Relaxed structures: Cd2ZnCl6

Biaxial strain was applied to a sheet of Cd2ZnCl6 in its plane. Positive strain is tensile. Only the atoms relaxed in the strained cells.

A sheet of Cd2ZnCl6, relaxed in LDA (GPAW):
9
Lattice="6.3252 0 0 -3.1626 5.4777 0 0 0 15.8511" pbc="T T F"
Cl 1.985 0 6.527
Cl -0.992 1.719 6.527
Cl 2.17 3.759 6.527
Zn 0 0 7.926
Cd 3.163 1.826 7.926
Cd 0 3.652 7.926
Cl 4.341 0 9.324
Cl 0.992 1.719 9.324
Cl -2.17 3.759 9.324

A sheet of Cd2ZnCl6, +1.2% biaxial strain in its plane, relaxed in LDA (GPAW):
9
Lattice="6.4008 0 0 -3.2004 5.5433 0 0 0 15.8511" pbc="T T F"
Cl 2.009 0 6.549
Cl -1.005 1.74 6.549
Cl 2.196 3.803 6.549
Zn 0 0 7.926
Cd 3.2 1.848 7.926
Cd 0 3.696 7.926
Cl 4.392 0 9.302
Cl 1.005 1.74 9.302
Cl -2.196 3.803 9.302

A sheet of Cd2ZnCl6, +2.4% biaxial strain in its plane, relaxed in LDA (GPAW):
9
Lattice="6.4767 0 0 -3.2384 5.609 0 0 0 15.8511" pbc="T T F"
Cl 2.034 0 6.571
Cl -1.017 1.762 6.571
Cl 2.221 3.847 6.571
Zn 0 0 7.926
Cd 3.238 1.87 7.926
Cd 0 3.739 7.926
Cl 4.442 0 9.281
Cl 1.017 1.762 9.281
Cl -2.221 3.847 9.281

A sheet of Cd2ZnCl6, +3.6% biaxial strain in its plane, relaxed in LDA (GPAW):
9
Lattice="6.5526 0 0 -3.2763 5.6747 0 0 0 15.8511" pbc="T T F"
Cl 2.06 0 6.592
Cl -1.03 1.784 6.592
Cl 2.246 3.891 6.592
Zn 0 0 7.926
Cd 3.276 1.892 7.926
Cd 0 3.783 7.926
Cl 4.493 0 9.259
Cl 1.03 1.784 9.259
Cl -2.246 3.891 9.259
